Relaxed structures: MgSiN2

One point defect at a time was put into MgSiN2: Mg vacancy; Si-on-Mg antisite; Si interstitial. The perfect cell has 32 atoms. Its lattice was held, and the atoms relaxed.

A neutral Mg vacancy in MgSiN2 (Pna21), 32-atom cell, spin-polarized, relaxed in r2SCAN (VASP):
31
Lattice="-5.2691 0 -4.982 5.2691 0 -4.982 0 -6.4472 -4.982" pbc="T T T"
N 0.263 -5.824 -13.222
Mg -0.428 -4.013 -12.489
N -3.292 -5.266 -10.488
N 2.03 -5.403 -10.42
N -0.565 -4.201 -10.397
Si 0.33 -5.655 -9.963
Mg 0.481 -2.382 -9.98
Si 3.025 -4.067 -9.934
Si -2.224 -4.021 -9.939
N 0.265 -5.846 -8.232
N -2.349 -3.853 -8.228
N 2.909 -3.836 -8.229
N -2.041 -1.017 -7.984
N 0.576 -2.235 -7.916
N 3.205 -1.01 -7.665
Mg -3.075 -5.678 -7.563
Mg 2.215 -5.7 -7.519
Mg -0.423 -4.031 -7.527
Si -2.987 -2.403 -7.542
Si 2.251 -2.428 -7.468
Si -0.366 -0.809 -7.465
N -2.947 -2.73 -5.813
N -0.19 -0.611 -5.78
N 2.317 -2.665 -5.734
N -0.593 -4.228 -5.431
Mg 3.069 -0.786 -5.159
Si 0.355 -5.622 -4.97
Mg 0.357 -2.4 -5.035
N 0.582 -2.225 -2.942
Si -0.359 -0.811 -2.474
N -0.203 -0.608 -0.747

A neutral Mg vacancy in MgSiN2 (Pna21), 32-atom cell, spin-polarized, relaxed in PBEsol (VASP):
31
Lattice="-5.2765 0 -4.9939 5.2765 0 -4.9939 0 -6.47 -4.9939" pbc="T T T"
N 0.257 -5.846 -13.253
Mg -0.432 -4.027 -12.525
N 2.03 -5.443 -10.461
N -3.282 -5.312 -10.49
N -0.569 -4.214 -10.429
Si 0.339 -5.653 -9.987
Si 3.013 -4.068 -9.976
Si -2.243 -4.036 -9.972
Mg 0.498 -2.394 -10.024
N 0.262 -5.862 -8.254
N -2.353 -3.859 -8.251
N 2.9 -3.865 -8.25
N -2.051 -1.016 -7.992
N 0.571 -2.24 -7.939
N 3.213 -1.021 -7.702
Mg -3.074 -5.692 -7.602
Mg 2.22 -5.722 -7.505
Mg -0.429 -4.043 -7.54
Si -2.988 -2.419 -7.519
Si 2.248 -2.449 -7.492
Si -0.374 -0.812 -7.503
N -2.934 -2.717 -5.81
N 2.33 -2.646 -5.754
N -0.172 -0.617 -5.797
N -0.595 -4.247 -5.442
Mg 3.069 -0.786 -5.131
Si 0.369 -5.64 -4.989
Mg 0.357 -2.425 -5.04
N 0.583 -2.233 -2.948
Si -0.348 -0.816 -2.484
N -0.221 -0.609 -0.754

A neutral Si-on-Mg antisite in MgSiN2 (Pna21), 32-atom cell, relaxed in r2SCAN (VASP):
32
Lattice="-5.2691 0 -4.982 5.2691 0 -4.982 0 -6.4472 -4.982" pbc="T T T"
N 0.278 -5.882 -13.207
Mg -0.464 -4.058 -12.535
N 1.959 -5.453 -10.51
N -0.605 -4.263 -10.432
Si 0.316 -5.678 -9.963
Si -2.257 -3.877 -9.969
Mg 0.42 -2.393 -10.024
Si 2.903 -4.096 -9.921
N 0.293 -5.88 -8.249
N 2.826 -3.926 -8.197
N -2.284 -3.816 -8.215
N 0.604 -2.245 -7.87
N -2.038 -1.007 -7.916
Mg -3.024 -5.685 -7.657
Mg -0.372 -4.082 -7.462
Si 2.305 -2.45 -7.47
Si -2.956 -2.424 -7.462
Si -0.366 -0.85 -7.459
Mg 2.174 -5.705 -7.274
N 2.576 -2.375 -5.768
N -2.832 -2.567 -5.674
N -0.359 -0.746 -5.667
N 1.689 -4.766 -5.531
N -0.753 -4.274 -5.387
Mg 0.569 -2.632 -5.095
Si 0.321 -5.583 -4.981
Si -2.163 -0.932 -5.034
Mg 3.114 -0.644 -4.976
N -1.954 -1.135 -3.163
N 0.631 -2.29 -2.925
Si -0.305 -0.863 -2.528
N -0.247 -0.579 -0.81

A neutral Si-on-Mg antisite in MgSiN2 (Pna21), 32-atom cell, relaxed in PBEsol (VASP):
32
Lattice="-5.2765 0 -4.9939 5.2765 0 -4.9939 0 -6.47 -4.9939" pbc="T T T"
N 0.28 -5.903 -13.237
Mg -0.462 -4.072 -12.566
N 1.964 -5.474 -10.538
N -0.599 -4.275 -10.458
Si 0.315 -5.699 -9.988
Si -2.255 -3.891 -9.992
Mg 0.416 -2.404 -10.041
Si 2.907 -4.11 -9.947
N 0.291 -5.9 -8.267
N 2.828 -3.941 -8.218
N -2.284 -3.831 -8.232
N 0.601 -2.254 -7.887
N -2.045 -1.007 -7.93
Mg -3.022 -5.705 -7.67
Mg -0.365 -4.097 -7.475
Si 2.308 -2.459 -7.487
Si -2.963 -2.433 -7.479
Si -0.366 -0.852 -7.473
Mg 2.178 -5.724 -7.305
N 2.583 -2.382 -5.778
N -2.838 -2.575 -5.687
N -0.364 -0.746 -5.678
N 1.699 -4.788 -5.555
N -0.746 -4.29 -5.399
Mg 0.566 -2.635 -5.104
Si -2.181 -0.924 -5.051
Si 0.328 -5.611 -4.993
Mg 3.117 -0.644 -4.984
N -1.962 -1.137 -3.173
N 0.629 -2.301 -2.938
Si -0.31 -0.87 -2.536
N -0.245 -0.587 -0.811

A neutral Si interstitial in MgSiN2 (Pna21), 32-atom cell, relaxed in r2SCAN (VASP):
33
Lattice="-5.2691 0 -4.982 5.2691 0 -4.982 0 -6.4472 -4.982" pbc="T T T"
N 0.249 -5.78 -13.217
N 1.85 -5.522 -10.447
N -3.267 -5.399 -10.439
N -0.645 -4.132 -10.381
Mg 0.554 -2.447 -10.247
Si 0.195 -5.599 -10.037
Si -2.368 -3.961 -10.012
Si 2.818 -4.268 -9.854
N 0.237 -5.899 -8.309
N -2.449 -3.859 -8.301
N 2.804 -3.909 -8.178
N 0.724 -2.062 -8.224
N -2.082 -0.999 -8.056
Mg -0.405 -3.911 -7.957
Mg 4.815 -3.939 -7.649
Si -0.38 -0.839 -7.562
Mg 2.152 -5.726 -7.486
Mg -3.09 -5.626 -7.526
Si 2.242 -2.381 -7.505
Si -2.847 -2.445 -7.441
N -0.438 -0.489 -5.857
Si -0.758 -2.92 -5.751
N 2.355 -2.505 -5.773
N -2.69 -2.704 -5.695
N -0.945 -4.712 -5.571
Mg 3.22 -0.696 -5.177
Si 0.352 -5.687 -4.963
Mg -2.251 -0.765 -4.907
Mg 0.847 -1.732 -4.616
N -2.009 -0.986 -2.857
N 0.689 -2.203 -2.648
Si -0.341 -0.797 -2.409
N -0.143 -0.674 -0.725

A neutral Si interstitial in MgSiN2 (Pna21), 32-atom cell, relaxed in PBEsol (VASP):
33
Lattice="-5.2765 0 -4.9939 5.2765 0 -4.9939 0 -6.47 -4.9939" pbc="T T T"
N 0.241 -5.803 -13.249
N 1.855 -5.546 -10.479
N -3.269 -5.415 -10.467
N -0.647 -4.147 -10.415
Mg 0.548 -2.461 -10.264
Si 0.191 -5.62 -10.066
Si -2.369 -3.974 -10.036
Si 2.827 -4.282 -9.885
N 0.242 -5.927 -8.334
N -2.448 -3.876 -8.316
N 2.811 -3.925 -8.199
N 0.718 -2.081 -8.242
N -2.093 -1.003 -8.085
Mg -0.403 -3.947 -7.946
Mg 4.824 -3.955 -7.663
Si -0.388 -0.852 -7.583
Mg 2.162 -5.749 -7.506
Mg -3.096 -5.646 -7.544
Si -2.847 -2.455 -7.452
Si 2.245 -2.394 -7.525
N -0.449 -0.499 -5.87
Si -0.756 -2.893 -5.759
N 2.359 -2.512 -5.786
N -2.694 -2.708 -5.701
N -0.939 -4.713 -5.62
Mg 3.228 -0.696 -5.194
Si 0.351 -5.696 -4.979
Mg -2.273 -0.76 -4.914
Mg 0.867 -1.727 -4.609
N -2.017 -0.989 -2.863
N 0.688 -2.217 -2.645
Si -0.342 -0.803 -2.415
N -0.136 -0.674 -0.724
